Relaxed structures: LaP

In LaP, every La atom was replaced by Sc or Y. Each began in the structure of LaP, and the atoms and the lattice relaxed within its symmetry.

LaP (Fm-3m), relaxed in MS2 (GPAW):
{"group": "Fm-3m", "cell": {"a": 6.042}, "sites": [["La", "4a", 0, 0, 0], ["P", "4b", 0, 0, 0.5]]}

LaP (Fm-3m), relaxed in rev-vdW-DF2 (CP2K):
{"group": "Fm-3m", "cell": {"a": 6.045}, "sites": [["La", "4a", 0, 0, 0], ["P", "4b", 0, 0, 0.5]]}

ScP (Fm-3m), relaxed in PBEsol (VASP):
{"group": "Fm-3m", "cell": {"a": 5.253}, "sites": [["P", "4b", 0, 0, 0.5], ["Sc", "4a", 0, 0, 0]]}

ScP (Fm-3m), relaxed in MS2 (GPAW):
{"group": "Fm-3m", "cell": {"a": 5.319}, "sites": [["P", "4b", 0, 0, 0.5], ["Sc", "4a", 0, 0, 0]]}

ScP (Fm-3m), relaxed in rev-vdW-DF2 (CP2K):
{"group": "Fm-3m", "cell": {"a": 5.296}, "sites": [["P", "4b", 0, 0, 0.5], ["Sc", "4a", 0, 0, 0]]}

YP (Fm-3m), relaxed in MS2 (GPAW):
{"group": "Fm-3m", "cell": {"a": 5.669}, "sites": [["P", "4b", 0, 0, 0.5], ["Y", "4a", 0, 0, 0]]}

YP (Fm-3m), relaxed in rev-vdW-DF2 (CP2K):
{"group": "Fm-3m", "cell": {"a": 5.646}, "sites": [["P", "4b", 0, 0, 0.5], ["Y", "4a", 0, 0, 0]]}

YP (Fm-3m), held on the lattice of LaP, relaxed in PBEsol (VASP):
{"group": "Fm-3m", "cell": {"a": 5.977}, "sites": [["P", "4b", 0, 0, 0.5], ["Y", "4a", 0, 0, 0]]}

YP (Fm-3m), held on the lattice of LaP, relaxed in PBE (GPAW):
{"group": "Fm-3m", "cell": {"a": 6.054}, "sites": [["P", "4b", 0, 0, 0.5], ["Y", "4a", 0, 0, 0]]}

YP (Fm-3m), held on the lattice of LaP, relaxed in MS2 (GPAW):
{"group": "Fm-3m", "cell": {"a": 6.042}, "sites": [["P", "4b", 0, 0, 0.5], ["Y", "4a", 0, 0, 0]]}

YP (Fm-3m), held on the lattice of LaP, relaxed in rev-vdW-DF2 (CP2K):
{"group": "Fm-3m", "cell": {"a": 6.045}, "sites": [["P", "4b", 0, 0, 0.5], ["Y", "4a", 0, 0, 0]]}
